Relaxed structures: GeSiO4

In GeSiO4, every Si atom was replaced by Ti, Sn or Hf. Each began in the structure of GeSiO4, and the atoms and the lattice relaxed within its symmetry.

GeSnO4 (P63mc), unstable to distortion according to a learned potential, relaxed in PBEsol:
{"group": "P6_3mc", "cell": {"a": 5.937, "c": 9.684}, "sites": [["Ge", "2b", "1/3", "2/3", 0.0627], ["O", "2b", "1/3", "2/3", 0.2409], ["O", "6c", 0.017, 0.5085, 0.0028], ["Sn", "2b", "1/3", "2/3", 0.438]]}

GeTiO4 (P63mc), held on the lattice of GeSiO4, relaxed in PBEsol:
{"group": "P6_3mc", "cell": {"a": 5.435, "c": 8.871}, "sites": [["Ge", "2b", "1/3", "2/3", 0.0625], ["O", "2b", "1/3", "2/3", 0.2473], ["O", "6c", 0.0051, 0.5026, 0.0008], ["Ti", "2b", "1/3", "2/3", 0.4377]]}
